Crystal record: Cu3AuZn4 (P4/mmm)

This crystal was built from Pt3AuZn4 (P4/mmm) by replacing Pt by Cu.

Structure relaxed by r2SCAN in our DFT code. Relaxed separately: PBEsol (our DFT code) and the machine-learned potential PET-MAD-S 1.6.

Computing times, on virtual CPUs of a shared AMD EPYC server
Method | k-points | One run
r2SCAN (our DFT code) | 12×12×3 | 46 s on 1 CPU
PBEsol (our DFT code) | 12×12×3 | 33 s on 1 CPU
MS-B86bl (VASP) | 12×12×3 | not given
r2SCAN+SOC (our DFT code) | 12×12×3 | 1.7 min on 4 CPUs
HSE06 (our DFT code) | 10×10×3 | 52 s on 6 CPUs
HISS+SOC (our DFT code) | 10×10×3 | 2.9 min on 16 CPUs
PET-MAD-S 1.6 | n/a | under 1 s on 1 CPU
One run is the wall time to compute the 8-atom cell from scratch, at fixed geometry with those k-points, plus any analysis of its bands, orbitals and charges, which differs between methods.

The cell's proportions changed by 25% as it relaxed. A machine-learned potential finds that this structure, once disturbed, distorts and gains at least 5 meV per atom. The density of states is a broadened average over interpolated bands, and can be 20% or more from the value at the Fermi level itself.

The crystal is tetragonal, P4/mmm (No. 123), with a = 2.984 Å, c = 11.906 Å. Its sites are Zn 2h (1/2, 1/2, 0.1185), 2h (1/2, 1/2, 0.3545); Cu 1a (0, 0, 0), 2g (0, 0, 0.2355); Au 1b (0, 0, 1/2).

Formation energy (eV/atom): r2SCAN gives −0.127, PBEsol gives −0.126, PET-MAD-S 1.6 gives −0.143
Volume per atom (Å³): r2SCAN gives 13.25, PBEsol gives 13.07, PET-MAD-S 1.6 gives 13.25
Bulk modulus (GPa): PBEsol gives 138, PET-MAD-S 1.6 gives 116
Density of states at E_F (states/eV per atom): r2SCAN gives 0.24, PBEsol gives 0.25
Highest phonon at Γ (cm⁻¹): PBEsol gives 206, PET-MAD-S 1.6 gives 200

It has no band gap in r2SCAN. It has none in HSE06 or HISS+SOC either.

At 0 K, PET-MAD-S 1.6 finds it unstable, with imaginary vibration in a supercell of 32 atoms (down to 35i cm⁻¹).